Relaxed structures: Cu2NiSe3

Hydrostatic pressure was applied to Cu2NiSe3. The atoms and the lattice relaxed at each pressure.

Cu2NiSe3 (P-6m2), at 1.5 GPa, spin-polarized, relaxed in PBE (VASP):
{"group": "P-6m2", "cell": {"a": 3.97, "c": 17.207}, "sites": [["Cu", "1d", "1/3", "2/3", 0.5], ["Cu", "1e", "2/3", "1/3", 0], ["Cu", "2h", "1/3", "2/3", 0.1435], ["Ni", "2i", "2/3", "1/3", 0.3621], ["Se", "1c", "1/3", "2/3", 0], ["Se", "1f", "2/3", "1/3", 0.5], ["Se", "2g", 0, 0, 0.1829], ["Se", "2g", 0, 0, 0.3258]]}

Cu2NiSe3 (P-6m2), at 3 GPa, spin-polarized, relaxed in PBE (VASP):
{"group": "P-6m2", "cell": {"a": 3.949, "c": 17.067}, "sites": [["Cu", "1d", "1/3", "2/3", 0.5], ["Cu", "1e", "2/3", "1/3", 0], ["Cu", "2h", "1/3", "2/3", 0.1434], ["Ni", "2i", "2/3", "1/3", 0.3618], ["Se", "1c", "1/3", "2/3", 0], ["Se", "1f", "2/3", "1/3", 0.5], ["Se", "2g", 0, 0, 0.1826], ["Se", "2g", 0, 0, 0.3259]]}

Cu2NiSe3 (P-6m2), at 4.5 GPa, spin-polarized, relaxed in PBE (VASP):
{"group": "P-6m2", "cell": {"a": 3.93, "c": 16.937}, "sites": [["Cu", "1d", "1/3", "2/3", 0.5], ["Cu", "1e", "2/3", "1/3", 0], ["Cu", "2h", "1/3", "2/3", 0.1435], ["Ni", "2i", "2/3", "1/3", 0.3615], ["Se", "1c", "1/3", "2/3", 0], ["Se", "1f", "2/3", "1/3", 0.5], ["Se", "2g", 0, 0, 0.1823], ["Se", "2g", 0, 0, 0.326]]}

Cu2NiSe3 (P-6m2), at 6 GPa, spin-polarized, relaxed in PBE (VASP):
{"group": "P-6m2", "cell": {"a": 3.913, "c": 16.813}, "sites": [["Cu", "1d", "1/3", "2/3", 0.5], ["Cu", "1e", "2/3", "1/3", 0], ["Cu", "2h", "1/3", "2/3", 0.1436], ["Ni", "2i", "2/3", "1/3", 0.3611], ["Se", "1c", "1/3", "2/3", 0], ["Se", "1f", "2/3", "1/3", 0.5], ["Se", "2g", 0, 0, 0.1821], ["Se", "2g", 0, 0, 0.3262]]}
